Relaxed structures: TiMoSi3C5

In TiMoSi3C5, one Mo atom in 4 was replaced by V, Nb or In. All runs used one cell of 40 atoms, in which the atoms and the lattice relaxed.

TiMoSi3C5 (P3m1), relaxed in PBEsol:
{"group": "P3m1", "cell": {"a": 3.121, "c": 13.396}, "sites": [["C", "1a", 0, 0, 0.537], ["C", "1a", 0, 0, 0.9397], ["C", "1b", "1/3", "2/3", 0.1631], ["C", "1b", "1/3", "2/3", 0.7549], ["C", "1c", "2/3", "1/3", 0.3505], ["Mo", "1b", "1/3", "2/3", 0.0073], ["Si", "1a", 0, 0, 0.3963], ["Si", "1a", 0, 0, 0.7954], ["Si", "1c", "2/3", "1/3", 0.2081], ["Ti", "1b", "1/3", "2/3", 0.5977]]}

TiMoSi3C5 (P3m1), relaxed in HSE06:
{"group": "P3m1", "cell": {"a": 3.125, "c": 13.365}, "sites": [["C", "1a", 0, 0, 0.0597], ["C", "1a", 0, 0, 0.4624], ["C", "1b", "1/3", "2/3", 0.2453], ["C", "1b", "1/3", "2/3", 0.8367], ["C", "1c", "2/3", "1/3", 0.6492], ["Mo", "1b", "1/3", "2/3", 0.9936], ["Si", "1a", 0, 0, 0.2039], ["Si", "1a", 0, 0, 0.6041], ["Si", "1c", "2/3", "1/3", 0.7923], ["Ti", "1b", "1/3", "2/3", 0.4029]]}

V substituting for Mo in TiMoSi3C5 (P3m1), 1 in 4, relaxed in r2SCAN:
{"group": "P3m1", "cell": {"a": 6.271, "c": 13.315}, "sites": [["C", "1a", 0, 0, 0.1615], ["C", "1a", 0, 0, 0.7502], ["C", "1b", "1/3", "2/3", 0.5378], ["C", "1b", "1/3", "2/3", 0.9509], ["C", "1c", "2/3", "1/3", 0.3491], ["C", "3d", 0.0011, 0.5006, 0.1617], ["C", "3d", 0.0013, 0.5006, 0.7589], ["C", "3d", 0.1668, 0.3336, 0.3496], ["C", "3d", 0.3119, 0.156, 0.9397], ["C", "3d", 0.3364, 0.1682, 0.5367], ["Mo", "3d", 0.5114, 0.0228, 0.0053], ["Si", "1b", "1/3", "2/3", 0.3958], ["Si", "1b", "1/3", "2/3", 0.8015], ["Si", "1c", "2/3", "1/3", 0.2055], ["Si", "3d", 0.1655, 0.331, 0.2061], ["Si", "3d", 0.3287, 0.1643, 0.7965], ["Si", "3d", 0.3341, 0.167, 0.3953], ["Ti", "1a", 0, 0, 0.5944], ["Ti", "3d", 0.5, 0, 0.5989], ["V", "1a", 0, 0, 0.0071]]}

V substituting for Mo in TiMoSi3C5 (P3m1), 1 in 4, relaxed in PBEsol:
{"group": "P3m1", "cell": {"a": 6.247, "c": 13.294}, "sites": [["C", "1a", 0, 0, 0.1612], ["C", "1a", 0, 0, 0.7498], ["C", "1b", "1/3", "2/3", 0.5384], ["C", "1b", "1/3", "2/3", 0.9509], ["C", "1c", "2/3", "1/3", 0.3487], ["C", "3d", 0.0012, 0.5006, 0.1608], ["C", "3d", 0.0013, 0.5006, 0.759], ["C", "3d", 0.1669, 0.3338, 0.3495], ["C", "3d", 0.3117, 0.1558, 0.94], ["C", "3d", 0.3367, 0.1684, 0.5369], ["Mo", "3d", 0.5105, 0.021, 0.0054], ["Si", "1b", "1/3", "2/3", 0.3961], ["Si", "1b", "1/3", "2/3", 0.8008], ["Si", "1c", "2/3", "1/3", 0.2053], ["Si", "3d", 0.1655, 0.331, 0.206], ["Si", "3d", 0.3285, 0.1643, 0.7962], ["Si", "3d", 0.334, 0.167, 0.3953], ["Ti", "1a", 0, 0, 0.5945], ["Ti", "3d", 0.5001, 0.0002, 0.5996], ["V", "1a", 0, 0, 0.0085]]}

V substituting for Mo in TiMoSi3C5 (P3m1), 1 in 4, relaxed in HSE06:
{"group": "P3m1", "cell": {"a": 6.256, "c": 13.262}, "sites": [["C", "1a", 0, 0, 0.1612], ["C", "1a", 0, 0, 0.749], ["C", "1b", "1/3", "2/3", 0.5388], ["C", "1b", "1/3", "2/3", 0.9533], ["C", "1c", "2/3", "1/3", 0.3491], ["C", "3d", 0.0011, 0.5006, 0.1611], ["C", "3d", 0.0017, 0.5008, 0.7589], ["C", "3d", 0.1669, 0.3337, 0.3498], ["C", "3d", 0.311, 0.1555, 0.9398], ["C", "3d", 0.3369, 0.1684, 0.5376], ["Mo", "3d", 0.5121, 0.0242, 0.0048], ["Si", "1b", "1/3", "2/3", 0.3956], ["Si", "1b", "1/3", "2/3", 0.8027], ["Si", "1c", "2/3", "1/3", 0.2048], ["Si", "3d", 0.1654, 0.3309, 0.2057], ["Si", "3d", 0.3281, 0.164, 0.7966], ["Si", "3d", 0.3343, 0.1671, 0.395], ["Ti", "1a", 0, 0, 0.594], ["Ti", "3d", 0.0001, 0.5, 0.599], ["V", "1a", 0, 0, 0.007]]}

Nb substituting for Mo in TiMoSi3C5 (P3m1), 1 in 4, relaxed in r2SCAN:
{"group": "P3m1", "cell": {"a": 6.292, "c": 13.387}, "sites": [["C", "1a", 0, 0, 0.1637], ["C", "1a", 0, 0, 0.7623], ["C", "1b", "1/3", "2/3", 0.5362], ["C", "1b", "1/3", "2/3", 0.934], ["C", "1c", "2/3", "1/3", 0.3514], ["C", "3d", 0.1664, 0.3329, 0.3505], ["C", "3d", 0.3304, 0.1652, 0.5375], ["C", "3d", 0.3574, 0.1787, 0.9414], ["C", "3d", 0.5003, 0.0006, 0.1645], ["C", "3d", 0.5005, 0.0009, 0.7534], ["Mo", "3d", 0.0131, 0.5065, 0.0057], ["Nb", "1a", 0, 0, 0.0072], ["Si", "1b", "1/3", "2/3", 0.3956], ["Si", "1b", "1/3", "2/3", 0.7918], ["Si", "1c", "2/3", "1/3", 0.2087], ["Si", "3d", 0.1674, 0.3347, 0.2076], ["Si", "3d", 0.3327, 0.1664, 0.3964], ["Si", "3d", 0.3373, 0.1686, 0.7968], ["Ti", "1a", 0, 0, 0.6], ["Ti", "3d", 0.0003, 0.5002, 0.5959]]}

Nb substituting for Mo in TiMoSi3C5 (P3m1), 1 in 4, relaxed in PBEsol:
{"group": "P3m1", "cell": {"a": 6.268, "c": 13.363}, "sites": [["C", "1a", 0, 0, 0.1625], ["C", "1a", 0, 0, 0.763], ["C", "1b", "1/3", "2/3", 0.5363], ["C", "1b", "1/3", "2/3", 0.9339], ["C", "1c", "2/3", "1/3", 0.3514], ["C", "3d", 0.1664, 0.3328, 0.3504], ["C", "3d", 0.3298, 0.1649, 0.5379], ["C", "3d", 0.3581, 0.179, 0.9416], ["C", "3d", 0.5004, 0.0008, 0.1638], ["C", "3d", 0.5005, 0.001, 0.7531], ["Mo", "3d", 0.0131, 0.5065, 0.0066], ["Nb", "1a", 0, 0, 0.0061], ["Si", "1b", "1/3", "2/3", 0.3955], ["Si", "1b", "1/3", "2/3", 0.7913], ["Si", "1c", "2/3", "1/3", 0.2087], ["Si", "3d", 0.167, 0.334, 0.2074], ["Si", "3d", 0.3327, 0.1663, 0.3965], ["Si", "3d", 0.3376, 0.1688, 0.7963], ["Ti", "1a", 0, 0, 0.6011], ["Ti", "3d", 0.0004, 0.5002, 0.5963]]}

Nb substituting for Mo in TiMoSi3C5 (P3m1), 1 in 4, relaxed in HSE06:
{"group": "P3m1", "cell": {"a": 6.275, "c": 13.342}, "sites": [["C", "1a", 0, 0, 0.163], ["C", "1a", 0, 0, 0.7631], ["C", "1b", "1/3", "2/3", 0.5366], ["C", "1b", "1/3", "2/3", 0.9331], ["C", "1c", "2/3", "1/3", 0.3516], ["C", "3d", 0.1663, 0.3326, 0.3505], ["C", "3d", 0.3298, 0.1649, 0.5383], ["C", "3d", 0.3607, 0.1803, 0.9425], ["C", "3d", 0.5003, 0.0005, 0.1642], ["C", "3d", 0.5006, 0.0013, 0.7526], ["Mo", "3d", 0.0149, 0.5075, 0.0054], ["Nb", "1a", 0, 0, 0.0081], ["Si", "1b", "1/3", "2/3", 0.3953], ["Si", "1b", "1/3", "2/3", 0.7911], ["Si", "1c", "2/3", "1/3", 0.2086], ["Si", "3d", 0.1679, 0.3357, 0.2073], ["Si", "3d", 0.3326, 0.1663, 0.3962], ["Si", "3d", 0.3379, 0.169, 0.7972], ["Ti", "1a", 0, 0, 0.6004], ["Ti", "3d", 0.0004, 0.5002, 0.5956]]}

In substituting for Mo in TiMoSi3C5 (P3m1), 1 in 4, relaxed in r2SCAN:
{"group": "P3m1", "cell": {"a": 6.293, "c": 13.47}, "sites": [["C", "1a", 0, 0, 0.1748], ["C", "1a", 0, 0, 0.7533], ["C", "1b", "1/3", "2/3", 0.5377], ["C", "1b", "1/3", "2/3", 0.9454], ["C", "1c", "2/3", "1/3", 0.3506], ["C", "3d", 0.0021, 0.501, 0.7532], ["C", "3d", 0.1677, 0.3354, 0.3521], ["C", "3d", 0.3335, 0.1667, 0.5368], ["C", "3d", 0.3497, 0.1749, 0.9337], ["C", "3d", 0.5002, 0.0004, 0.1638], ["In", "1a", 0, 0, 0.0152], ["Mo", "3d", 0.5075, 0.015, 0.0048], ["Si", "1b", "1/3", "2/3", 0.3982], ["Si", "1b", "1/3", "2/3", 0.7966], ["Si", "1c", "2/3", "1/3", 0.2074], ["Si", "3d", 0.1676, 0.3352, 0.2108], ["Si", "3d", 0.333, 0.1665, 0.7928], ["Si", "3d", 0.3343, 0.1672, 0.3968], ["Ti", "1a", 0, 0, 0.5963], ["Ti", "3d", 0.0004, 0.5002, 0.5967]]}

In substituting for Mo in TiMoSi3C5 (P3m1), 1 in 4, relaxed in PBEsol:
{"group": "P3m1", "cell": {"a": 6.269, "c": 13.451}, "sites": [["C", "1a", 0, 0, 0.1751], ["C", "1a", 0, 0, 0.7538], ["C", "1b", "1/3", "2/3", 0.5381], ["C", "1b", "1/3", "2/3", 0.9435], ["C", "1c", "2/3", "1/3", 0.3503], ["C", "3d", 0.0016, 0.5008, 0.7528], ["C", "3d", 0.1678, 0.3356, 0.352], ["C", "3d", 0.3332, 0.1666, 0.537], ["C", "3d", 0.3509, 0.1754, 0.9343], ["C", "3d", 0.5002, 0.0004, 0.1628], ["In", "1a", 0, 0, 0.0159], ["Mo", "3d", 0.5057, 0.0113, 0.0053], ["Si", "1b", "1/3", "2/3", 0.3985], ["Si", "1b", "1/3", "2/3", 0.7955], ["Si", "1c", "2/3", "1/3", 0.2073], ["Si", "3d", 0.1679, 0.3358, 0.2108], ["Si", "3d", 0.3334, 0.1667, 0.7926], ["Si", "3d", 0.3342, 0.1671, 0.3968], ["Ti", "1a", 0, 0, 0.597], ["Ti", "3d", 0.0001, 0.5001, 0.5971]]}

In substituting for Mo in TiMoSi3C5 (P3m1), 1 in 4, relaxed in HSE06:
{"group": "P3m1", "cell": {"a": 6.278, "c": 13.43}, "sites": [["C", "1a", 0, 0, 0.1741], ["C", "1a", 0, 0, 0.7516], ["C", "1b", "1/3", "2/3", 0.5382], ["C", "1b", "1/3", "2/3", 0.9502], ["C", "1c", "2/3", "1/3", 0.3508], ["C", "3d", 0.0031, 0.5015, 0.7526], ["C", "3d", 0.1676, 0.3352, 0.3523], ["C", "3d", 0.334, 0.167, 0.5376], ["C", "3d", 0.3496, 0.1748, 0.9327], ["C", "3d", 0.5002, 0.0004, 0.1639], ["In", "1a", 0, 0, 0.0147], ["Mo", "3d", 0.5108, 0.0216, 0.0053], ["Si", "1b", "1/3", "2/3", 0.398], ["Si", "1b", "1/3", "2/3", 0.7982], ["Si", "1c", "2/3", "1/3", 0.207], ["Si", "3d", 0.1674, 0.3348, 0.2107], ["Si", "3d", 0.3325, 0.1663, 0.7921], ["Si", "3d", 0.3345, 0.1673, 0.3967], ["Ti", "1a", 0, 0, 0.5958], ["Ti", "3d", 0.0008, 0.5004, 0.5967]]}
